Relaxed structures: K2PdTe2

Films of K2PdTe2 with (100) faces were cut to different thicknesses. Each has the bulk's composition, and bare surfaces. Indices refer to the conventional cell of the ordered crystal (Immm). The in-plane lattice was held at the bulk's, and all atoms relaxed.

The (100) surface of K2PdTe2 (Immm), 6.0 Å film, relaxed in r2SCAN:
15
Lattice="10.2868 0 0 0 7.9386 0 0 0 16.9897" pbc="T T F"
K 2.215 3.969 6.393
K 8.072 3.969 6.393
Te 5.143 2.289 6.48
Te 5.143 5.649 6.48
Pd 0 0 6.982
K 3.115 0 8.495
K 7.172 0 8.495
Te 0 2.061 8.495
Pd 5.143 3.969 8.495
Te 0 5.878 8.495
Pd 0 0 10.008
Te 5.143 2.289 10.509
Te 5.143 5.649 10.509
K 2.215 3.969 10.597
K 8.072 3.969 10.597

The (100) surface of K2PdTe2 (Immm), 6.0 Å film, relaxed in PBEsol:
15
Lattice="10.2515 0 0 0 7.7682 0 0 0 16.9897" pbc="T T F"
K 2.193 3.884 6.409
K 8.058 3.884 6.409
Te 5.126 2.259 6.476
Te 5.126 5.509 6.476
Pd 0 0 7.008
K 3.078 0 8.495
K 7.174 0 8.495
Te 0 2.063 8.495
Pd 5.126 3.884 8.495
Te 0 5.705 8.495
Pd 0 0 9.982
Te 5.126 2.259 10.514
Te 5.126 5.509 10.514
K 2.193 3.884 10.581
K 8.058 3.884 10.581

The (100) surface of K2PdTe2 (Immm), 8.0 Å film, relaxed in r2SCAN:
20
Lattice="10.2868 0 0 0 7.9386 0 0 0 18.9845" pbc="T T F"
K 2.104 3.969 6.342
K 8.183 3.969 6.342
Te 5.143 2.458 6.663
Te 5.143 5.48 6.663
Pd 0 0 6.919
K 2.996 0 8.361
K 7.291 0 8.361
Te 0 2.074 8.374
Te 0 5.865 8.374
Pd 5.143 3.969 8.825
Pd 0 0 10.159
Te 5.143 1.896 10.611
K 2.147 3.969 10.624
K 8.14 3.969 10.624
Te 5.143 6.043 10.611
Pd 5.143 3.969 12.066
Te 0 1.511 12.322
Te 0 6.428 12.322
K 3.039 0 12.643
K 7.247 0 12.643

The (100) surface of K2PdTe2 (Immm), 8.0 Å film, relaxed in PBEsol:
20
Lattice="10.2515 0 0 0 7.7682 0 0 0 18.9845" pbc="T T F"
K 2.126 3.884 6.344
K 8.125 3.884 6.344
Te 5.126 2.377 6.75
Te 5.126 5.391 6.75
Pd 0 0 7.011
K 2.958 0 8.377
K 7.293 0 8.377
Te 0 2.098 8.389
Te 0 5.67 8.389
Pd 5.126 3.884 8.878
Pd 0 0 10.106
Te 5.126 1.786 10.595
K 2.167 3.884 10.607
K 8.084 3.884 10.607
Te 5.126 5.983 10.595
Pd 5.126 3.884 11.974
Te 0 1.507 12.235
Te 0 6.261 12.235
K 3 0 12.641
K 7.252 0 12.641

The (100) surface of K2PdTe2 (Immm), 10.0 Å film, relaxed in r2SCAN:
25
Lattice="10.2868 0 0 0 7.9386 0 0 0 20.9794" pbc="T T F"
Te 5.143 2.461 6.386
Te 5.143 5.477 6.386
K 2.082 3.969 6.482
K 8.205 3.969 6.482
Pd 0 0 6.934
K 3.067 0 8.359
K 7.22 0 8.359
Pd 5.143 3.969 8.535
Te 0 1.953 8.56
Te 0 5.985 8.56
Pd 0 0 10.49
Te 5.143 2.142 10.49
K 2.196 3.969 10.49
K 8.091 3.969 10.49
Te 5.143 5.796 10.49
Te 0 1.953 12.419
Pd 5.143 3.969 12.444
Te 0 5.985 12.419
K 3.067 0 12.62
K 7.22 0 12.62
Pd 0 0 14.045
K 2.082 3.969 14.497
K 8.205 3.969 14.497
Te 5.143 2.461 14.594
Te 5.143 5.477 14.594

The (100) surface of K2PdTe2 (Immm), 10.0 Å film, relaxed in PBEsol:
25
Lattice="10.2515 0 0 0 7.7682 0 0 0 20.9794" pbc="T T F"
Te 5.126 2.388 6.417
Te 5.126 5.38 6.417
K 2.092 3.884 6.511
K 8.16 3.884 6.511
Pd 0 0 7.002
K 3.047 0 8.378
K 7.204 0 8.378
Pd 5.126 3.884 8.548
Te 0 1.946 8.608
Te 0 5.822 8.608
Pd 0 0 10.49
Te 5.126 2.083 10.49
K 2.223 3.884 10.49
K 8.029 3.884 10.49
Te 5.126 5.685 10.49
Te 0 1.946 12.371
Pd 5.126 3.884 12.431
Te 0 5.822 12.371
K 3.047 0 12.602
K 7.204 0 12.602
Pd 0 0 13.977
K 2.092 3.884 14.468
K 8.16 3.884 14.468
Te 5.126 2.388 14.562
Te 5.126 5.38 14.562

The (100) surface of K2PdTe2 (Immm), 12.0 Å film, relaxed in r2SCAN:
30
Lattice="10.2868 0 0 0 7.9386 0 0 0 22.9742" pbc="T T F"
K 2.121 3.969 6.362
K 8.165 3.969 6.362
Te 5.143 2.408 6.544
Te 5.143 5.531 6.544
Pd 0 0 6.838
K 3.051 0 8.352
K 7.236 0 8.352
Te 0 1.987 8.406
Te 0 5.951 8.406
Pd 5.143 3.969 8.663
Pd 0 0 10.282
K 2.124 3.969 10.499
K 8.162 3.969 10.499
Te 5.143 2.218 10.652
Te 5.143 5.72 10.652
Te 0 1.751 12.322
Te 0 6.187 12.322
K 3.019 0 12.475
K 7.268 0 12.475
Pd 5.143 3.969 12.692
Pd 0 0 14.311
Te 5.143 1.982 14.568
K 2.092 3.969 14.623
K 8.195 3.969 14.623
Te 5.143 5.957 14.568
Pd 5.143 3.969 16.136
Te 0 1.561 16.43
Te 0 6.377 16.43
K 3.022 0 16.612
K 7.265 0 16.612

The (100) surface of K2PdTe2 (Immm), 12.0 Å film, relaxed in PBEsol:
30
Lattice="10.2515 0 0 0 7.7682 0 0 0 22.9742" pbc="T T F"
K 2.125 3.884 6.393
K 8.126 3.884 6.393
Te 5.126 2.346 6.588
Te 5.126 5.423 6.588
Pd 0 0 6.923
K 3.025 0 8.374
K 7.226 0 8.374
Te 0 1.993 8.454
Te 0 5.776 8.454
Pd 5.126 3.884 8.696
Pd 0 0 10.276
K 2.141 3.884 10.516
K 8.11 3.884 10.516
Te 5.126 2.158 10.673
Te 5.126 5.61 10.673
Te 0 1.726 12.302
Te 0 6.042 12.302
K 2.984 0 12.458
K 7.267 0 12.458
Pd 5.126 3.884 12.698
Pd 0 0 14.278
Te 5.126 1.892 14.521
Te 5.126 5.877 14.521
K 2.101 3.884 14.601
K 8.151 3.884 14.601
Pd 5.126 3.884 16.051
Te 0 1.539 16.386
Te 0 6.23 16.386
K 3.001 0 16.581
K 7.251 0 16.581
